Relaxed structures: PtNiGe2

Films of PtNiGe2 with (010) faces were cut to different thicknesses. Each has the bulk's composition, and bare surfaces. Indices refer to the conventional cell of the ordered crystal (Pmc21). The in-plane lattice was held at the bulk's, and all atoms relaxed.

The (010) surface of PtNiGe2 (Pmc21), 6.0 Å film, relaxed in PBEsol (Quantum ESPRESSO):
8
Lattice="5.5061 0 0 0 3.5621 0 0 0 18.1623" pbc="T T F"
Pt 2.914 0 6.833
Ge 4.515 1.781 7.117
Ge 0.932 0 8.193
Ni 2.651 1.781 8.792
Ni 5.404 1.781 9.37
Ge 3.685 0 9.97
Ge 1.762 1.781 11.045
Pt 0.161 0 11.329
